Relaxed structures: BeTe

In BeTe, one Te atom in 16 was replaced by Se, Sb or Bi. All runs used one cell of 32 atoms, in which the atoms and the lattice relaxed.

Se substituting for Te in BeTe (F-43m), 1 in 16, relaxed in r2SCAN (VASP):
{"group": "I-43m", "cell": {"a": 11.265}, "sites": [["Be", "8c", 0.1175, 0.1175, 0.8825], ["Be", "24g", 0.1253, 0.374, 0.626], ["Se", "2a", 0, 0, 0], ["Te", "6b", 0, 0, 0.5], ["Te", "24g", 0.0001, 0.248, 0.248]]}

Se substituting for Te in BeTe (F-43m), 1 in 16, relaxed in PBEsol (GPAW):
{"group": "I-43m", "cell": {"a": 11.166}, "sites": [["Be", "8c", 0.1176, 0.1176, 0.8824], ["Be", "24g", 0.1251, 0.374, 0.626], ["Se", "2a", 0, 0, 0], ["Te", "6b", 0, 0, 0.5], ["Te", "24g", 0, 0.248, 0.248]]}

Sb substituting for Te in BeTe (F-43m), 1 in 16, relaxed in r2SCAN (VASP):
{"group": "I-43m", "cell": {"a": 11.314}, "sites": [["Be", "8c", 0.1237, 0.1237, 0.8763], ["Be", "24g", 0.1249, 0.1249, 0.3747], ["Sb", "2a", 0, 0, 0], ["Te", "6b", 0, 0, 0.5], ["Te", "24g", 0, 0.25, 0.25]]}

Sb substituting for Te in BeTe (F-43m), 1 in 16, relaxed in PBEsol (GPAW):
{"group": "I-43m", "cell": {"a": 11.209}, "sites": [["Be", "8c", 0.1237, 0.1237, 0.8763], ["Be", "24g", 0.1249, 0.1249, 0.3748], ["Sb", "2a", 0, 0, 0], ["Te", "6b", 0, 0, 0.5], ["Te", "24g", 0.0001, 0.2499, 0.7501]]}

Bi substituting for Te in BeTe (F-43m), 1 in 16, relaxed in r2SCAN (VASP):
{"group": "I-43m", "cell": {"a": 11.333}, "sites": [["Be", "8c", 0.1266, 0.1266, 0.8734], ["Be", "24g", 0.1245, 0.1245, 0.3748], ["Bi", "2a", 0, 0, 0], ["Te", "6b", 0, 0, 0.5], ["Te", "24g", 0.0001, 0.2505, 0.2505]]}

Bi substituting for Te in BeTe (F-43m), 1 in 16, relaxed in PBEsol (GPAW):
{"group": "I-43m", "cell": {"a": 11.231}, "sites": [["Be", "8c", 0.1269, 0.1269, 0.8731], ["Be", "24g", 0.1245, 0.1245, 0.3748], ["Bi", "2a", 0, 0, 0], ["Te", "6b", 0, 0, 0.5], ["Te", "24g", 0, 0.2506, 0.2506]]}
